Trigonal Li2CaZrO4 from first principles

Li2CaZrO4 was modelled from Li2CdSnO4 (P-3m1; itself made from NaCoO2 by substitution) by replacing Cd by Ca, then replacing Sn by Zr.

Method
We optimised the atoms and lattice with plane-wave PBE+D3(BJ) in VASP, keeping the symmetry. We then ran r2SCAN (VASP) on the result.

Computing times, on virtual CPUs of a shared server
Method | k-points | One run
PBE+D3(BJ) (VASP) | 13×13×3 | 2.8 min on 1 CPU
r2SCAN (VASP) | 13×13×3 | 5.4 min on 2 CPUs
One run is the wall time to compute the 8-atom cell from scratch, at fixed geometry with those k-points, plus any analysis of its bands, orbitals and charges, which differs between methods.

A machine-learned potential finds that this structure, once disturbed, distorts and gains at least 186 meV per atom.

Structure
The crystal is trigonal (P-3m1). Its primitive cell in extended XYZ format, in Å:
8
Lattice="3.2472 0 0 -1.6236 2.8122 0 0 0 11.3473" pbc="T T T"
Li 1.624 0.937 2.088
Li 0 1.875 9.259
O 0 1.875 4.697
O 1.624 0.937 6.65
O 1.624 0.937 9.913
O 0 1.875 1.435
Ca 0 0 0
Zr 0 0 5.674

Li has 3 O at 1.99 Å; Ca has 6 O at 2.36 Å; Zr has 6 O at 2.11 Å.

Properties
Property | PBE+D3(BJ) | r2SCAN
Band gap (eV) | 0.36 | 0.62
Formation energy (eV/atom) | −2.612 | n/a
Volume per atom (Å³) | 12.95 | n/a
Harmonic-mean hole mass (m_e) | 1.48 | n/a

In PBE+D3(BJ) the gap is nearly direct; the valence edge is mainly O p; the conduction edge is mainly Zr d.